Relaxed structures: Co2InSb

Films of Co2InSb with (100) faces were cut to different thicknesses. Each has the bulk's composition, and bare surfaces. Indices refer to the conventional cell of the ordered crystal (C2/m). The in-plane lattice was held at the bulk's, and all atoms relaxed.

The (100) surface of Co2InSb (C2/m), 6.0 Å film, relaxed in PBEsol (VASP):
8
Lattice="4.1416 0 0 0 5.1036 0 0 0 17.8179" pbc="T T F"
Co 2.071 2.156 6.73
Sb 2.071 4.708 6.719
In 0 2.156 8.034
Co 2.071 0.88 8.909
Co 2.071 3.432 8.909
In 0 4.708 9.783
Sb 2.071 2.156 11.098
Co 2.071 4.708 11.088

The (100) surface of Co2InSb (C2/m), 12.1 Å film, relaxed in PBEsol (VASP):
16
Lattice="4.1416 0 0 0 5.1036 0 0 0 23.8527" pbc="T T F"
Sb 2.071 4.702 6.678
Co 2.071 2.135 6.751
In 0 2.08 8.061
Co 2.071 3.428 8.847
Co 2.071 0.825 8.917
In 0 4.611 9.816
Sb 2.071 2.196 11.038
Co 2.071 4.72 11.39
Co 0 3.024 12.463
Sb 0 0.445 12.815
In 2.071 3.134 14.037
Co 0 1.816 14.936
Co 0 4.316 15.006
In 2.071 0.561 15.792
Co 0 0.506 17.101
Sb 0 3.042 17.174

The (100) surface of Co2InSb (C2/m), 18.1 Å film, relaxed in PBEsol (VASP):
24
Lattice="4.1416 0 0 0 5.1036 0 0 0 29.8874" pbc="T T F"
Co 2.071 2.136 6.746
Sb 2.071 4.705 6.682
In 0 2.084 8.054
Co 2.071 3.426 8.846
Co 2.071 0.834 8.922
In 0 4.617 9.792
Sb 2.071 2.204 11.048
Co 2.071 4.719 11.368
Co 0 2.991 12.52
Sb 0 0.428 12.786
In 2.071 3.065 14.079
Co 0 1.761 14.944
Co 0 4.312 14.944
In 2.071 0.456 15.808
Sb 0 3.093 17.102
Co 0 0.53 17.367
Co 2.071 3.905 18.52
Sb 2.071 1.317 18.84
In 0 4.008 20.095
Co 2.071 0.095 21.041
Co 2.071 2.687 20.966
In 0 1.437 21.833
Co 2.071 1.385 23.142
Sb 2.071 3.92 23.206
